Relaxed structures: CrTiZrN3

Biaxial strain was applied to CrTiZrN3 in the (001) plane. Positive strain is tensile. Indices refer to the conventional cell of the ordered crystal (Imm2). The atoms and the rest of the lattice relaxed, so that the only stress is the imposed one.

CrTiZrN3 (Imm2), -2% biaxial strain in the (001) plane, spin-polarized, relaxed in PBE (Quantum ESPRESSO):
{"group": "Imm2", "cell": {"a": 3.012, "b": 4.308, "c": 9.299}, "sites": [["Cr", "2a", 0, 0, 0.995], ["N", "2b", 0, 0.5, 0.3446], ["N", "2b", 0, 0.5, 0.6663], ["N", "2b", 0, 0.5, 0.9907], ["Ti", "2a", 0, 0, 0.3412], ["Zr", "2a", 0, 0, 0.6621]]}

CrTiZrN3 (Imm2), -1% biaxial strain in the (001) plane, spin-polarized, relaxed in PBE (Quantum ESPRESSO):
{"group": "Imm2", "cell": {"a": 3.043, "b": 4.352, "c": 9.229}, "sites": [["Cr", "2a", 0, 0, 0.9955], ["N", "2b", 0, 0.5, 0.3445], ["N", "2b", 0, 0.5, 0.6658], ["N", "2b", 0, 0.5, 0.9909], ["Ti", "2a", 0, 0, 0.3406], ["Zr", "2a", 0, 0, 0.6627]]}

CrTiZrN3 (Imm2), +2% biaxial strain in the (001) plane, spin-polarized, relaxed in PBE (Quantum ESPRESSO):
{"group": "Imm2", "cell": {"a": 3.135, "b": 4.484, "c": 9.026}, "sites": [["Cr", "2a", 0, 0, 0.9978], ["N", "2b", 0, 0.5, 0.3441], ["N", "2b", 0, 0.5, 0.665], ["N", "2b", 0, 0.5, 0.9915], ["Ti", "2a", 0, 0, 0.3374], ["Zr", "2a", 0, 0, 0.6643]]}

CrTiZrN3 (Imm2), +2% biaxial strain in the (001) plane, other dimensions held, spin-polarized, relaxed in PBE (Quantum ESPRESSO):
{"group": "Imm2", "cell": {"a": 3.135, "b": 4.484, "c": 9.16}, "sites": [["Cr", "2a", 0, 0, 0.9963], ["N", "2b", 0, 0.5, 0.3436], ["N", "2b", 0, 0.5, 0.6653], ["N", "2b", 0, 0.5, 0.9918], ["Ti", "2a", 0, 0, 0.3394], ["Zr", "2a", 0, 0, 0.6636]]}
